Relaxed structures: Sc4AsSe4

In Sc4AsSe4, a fraction x of the Se atoms was replaced by Te. Every composition used one cell of 9 atoms with 4 of these sites, and the atoms and the lattice relaxed.

Sc4AsSe4 (I4/m), relaxed in PBEsol (our DFT code):
{"group": "I4/m", "cell": {"a": 8.455, "c": 5.412}, "sites": [["As", "2a", 0, 0, 0], ["Sc", "8h", 0.0964, 0.2917, 0], ["Se", "8h", 0.0971, 0.2974, 0.5]]}

Sc4AsSe4 (I4/m), relaxed in BEEF-vdW (VASP):
{"group": "I4/m", "cell": {"a": 8.649, "c": 5.523}, "sites": [["As", "2a", 0, 0, 0], ["Sc", "8h", 0.0963, 0.2882, 0], ["Se", "8h", 0.0987, 0.3017, 0.5]]}

Sc4AsSe4 (I4/m), relaxed in r2SCAN+SOC (our DFT code):
{"group": "I4/m", "cell": {"a": 8.59, "c": 5.477}, "sites": [["As", "2a", 0, 0, 0], ["Sc", "8h", 0.0975, 0.2881, 0], ["Se", "8h", 0.0987, 0.3029, 0.5]]}

Sc4AsSe4 (I4/m), relaxed in HSE06 (our DFT code):
{"group": "I4/m", "cell": {"a": 8.559, "c": 5.47}, "sites": [["As", "2a", 0, 0, 0], ["Sc", "8h", 0.0971, 0.2885, 0], ["Se", "8h", 0.0981, 0.3021, 0.5]]}

Sc4AsSe4 (I4/m), relaxed in HISS (our DFT code):
{"group": "I4/m", "cell": {"a": 8.558, "c": 5.466}, "sites": [["As", "2a", 0, 0, 0], ["Sc", "8h", 0.0975, 0.2874, 0], ["Se", "8h", 0.0985, 0.3039, 0.5]]}

Sc4AsTeSe3 (Cm), relaxed in PBEsol (our DFT code):
{"group": "Cm", "cell": {"a": 12.021, "b": 5.539, "c": 8.479, "beta": 134.2}, "sites": [["As", "2a", 0.0044, 0, 0.0072], ["Sc", "2a", 0.0865, 0, 0.7933], ["Sc", "2a", 0.2201, 0.5, 0.6295], ["Sc", "2a", 0.2922, 0, 0.3937], ["Sc", "2a", 0.3992, 0.5, 0.194], ["Se", "2a", 0.0958, 0.5, 0.7978], ["Se", "2a", 0.1956, 0, 0.5988], ["Se", "2a", 0.2963, 0.5, 0.3963], ["Te", "2a", 0.4099, 0, 0.1894]]}

Sc4AsTeSe3 (Cm), relaxed in HSE06 (our DFT code):
{"group": "Cm", "cell": {"a": 12.175, "b": 5.606, "c": 8.586, "beta": 134.26}, "sites": [["As", "2a", 0.0041, 0, 0.006], ["Sc", "2a", 0.0873, 0, 0.7964], ["Sc", "2a", 0.2229, 0.5, 0.6313], ["Sc", "2a", 0.2881, 0, 0.3911], ["Sc", "2a", 0.3993, 0.5, 0.1901], ["Se", "2a", 0.0971, 0.5, 0.7942], ["Se", "2a", 0.1922, 0, 0.5948], ["Se", "2a", 0.3006, 0.5, 0.4012], ["Te", "2a", 0.4084, 0, 0.1948]]}

Sc4AsTe2Se2 (C2/m), relaxed in PBEsol (our DFT code):
{"group": "C2/m", "cell": {"a": 12.11, "b": 5.659, "c": 8.504, "beta": 133.52}, "sites": [["As", "2a", 0, 0, 0], ["Sc", "4i", 0.0887, 0, 0.7928], ["Sc", "4i", 0.2201, 0.5, 0.6234], ["Se", "4i", 0.1982, 0, 0.5997], ["Te", "4i", 0.0904, 0.5, 0.8093]]}

Sc4AsTe2Se2 (C2/m), relaxed in BEEF-vdW (VASP):
{"group": "C2/m", "cell": {"a": 12.403, "b": 5.789, "c": 8.7, "beta": 133.56}, "sites": [["As", "2a", 0, 0, 0], ["Sc", "4i", 0.0882, 0, 0.7955], ["Sc", "4i", 0.2243, 0.5, 0.6268], ["Se", "4i", 0.1946, 0, 0.5949], ["Te", "4i", 0.0925, 0.5, 0.8053]]}

Sc4AsTe2Se2 (C2/m), relaxed in r2SCAN+SOC (our DFT code):
{"group": "C2/m", "cell": {"a": 12.336, "b": 5.741, "c": 8.653, "beta": 133.62}, "sites": [["As", "2a", 0, 0, 0], ["Sc", "4i", 0.0892, 0, 0.7972], ["Sc", "4i", 0.2245, 0.5, 0.6255], ["Se", "4i", 0.1936, 0, 0.5941], ["Te", "4i", 0.0927, 0.5, 0.8035]]}

Sc4AsTe2Se2 (C2/m), relaxed in HSE06 (our DFT code):
{"group": "C2/m", "cell": {"a": 12.283, "b": 5.73, "c": 8.617, "beta": 133.64}, "sites": [["As", "2a", 0, 0, 0], ["Sc", "4i", 0.0889, 0, 0.7964], ["Sc", "4i", 0.2239, 0.5, 0.6255], ["Se", "4i", 0.1946, 0, 0.5955], ["Te", "4i", 0.0922, 0.5, 0.8038]]}

Sc4AsTe2Se2 (C2/m), relaxed in HISS (our DFT code):
{"group": "C2/m", "cell": {"a": 12.289, "b": 5.732, "c": 8.619, "beta": 133.65}, "sites": [["As", "2a", 0, 0, 0], ["Sc", "4i", 0.0892, 0, 0.7979], ["Sc", "4i", 0.2252, 0.5, 0.6262], ["Se", "4i", 0.1931, 0, 0.5937], ["Te", "4i", 0.0927, 0.5, 0.8022]]}

Sc4AsTe3Se (Cm), relaxed in PBEsol (our DFT code):
{"group": "Cm", "cell": {"a": 12.366, "b": 5.745, "c": 8.702, "beta": 134.34}, "sites": [["As", "2a", 0.497, 0.5, 0.0018], ["Sc", "2a", 0.084, 0, 0.8034], ["Sc", "2a", 0.221, 0.5, 0.6181], ["Sc", "2a", 0.2802, 0, 0.368], ["Sc", "2a", 0.4046, 0.5, 0.2], ["Se", "2a", 0.3036, 0.5, 0.401], ["Te", "2a", 0.0913, 0.5, 0.7982], ["Te", "2a", 0.2107, 0, 0.6189], ["Te", "2a", 0.4075, 0, 0.1906]]}

Sc4AsTe3Se (Cm), relaxed in HSE06 (our DFT code):
{"group": "Cm", "cell": {"a": 12.529, "b": 5.817, "c": 8.812, "beta": 134.38}, "sites": [["As", "2a", 0.4978, 0.5, 0.0022], ["Sc", "2a", 0.0844, 0, 0.8063], ["Sc", "2a", 0.2251, 0.5, 0.6217], ["Sc", "2a", 0.2773, 0, 0.3667], ["Sc", "2a", 0.4037, 0.5, 0.1951], ["Se", "2a", 0.3072, 0.5, 0.4057], ["Te", "2a", 0.0925, 0.5, 0.7943], ["Te", "2a", 0.2058, 0, 0.613], ["Te", "2a", 0.4061, 0, 0.1952]]}

Sc4AsTe4 (I4/m), relaxed in PBEsol (our DFT code):
{"group": "I4/m", "cell": {"a": 8.893, "c": 5.828}, "sites": [["As", "2a", 0, 0, 0], ["Sc", "8h", 0.0915, 0.2799, 0], ["Te", "8h", 0.0918, 0.2917, 0.5]]}

Sc4AsTe4 (I4/m), relaxed in BEEF-vdW (VASP):
{"group": "I4/m", "cell": {"a": 9.106, "c": 5.958}, "sites": [["As", "2a", 0, 0, 0], ["Sc", "8h", 0.0915, 0.2761, 0], ["Te", "8h", 0.0937, 0.2962, 0.5]]}

Sc4AsTe4 (I4/m), relaxed in r2SCAN+SOC (our DFT code):
{"group": "I4/m", "cell": {"a": 9.053, "c": 5.914}, "sites": [["As", "2a", 0, 0, 0], ["Sc", "8h", 0.0926, 0.2759, 0], ["Te", "8h", 0.0938, 0.2974, 0.5]]}

Sc4AsTe4 (I4/m), relaxed in HSE06 (our DFT code):
{"group": "I4/m", "cell": {"a": 9.007, "c": 5.898}, "sites": [["As", "2a", 0, 0, 0], ["Sc", "8h", 0.0923, 0.2765, 0], ["Te", "8h", 0.0932, 0.2966, 0.5]]}

Sc4AsTe4 (I4/m), relaxed in HISS (our DFT code):
{"group": "I4/m", "cell": {"a": 9.014, "c": 5.9}, "sites": [["As", "2a", 0, 0, 0], ["Sc", "8h", 0.0924, 0.2753, 0], ["Te", "8h", 0.0938, 0.2981, 0.5]]}
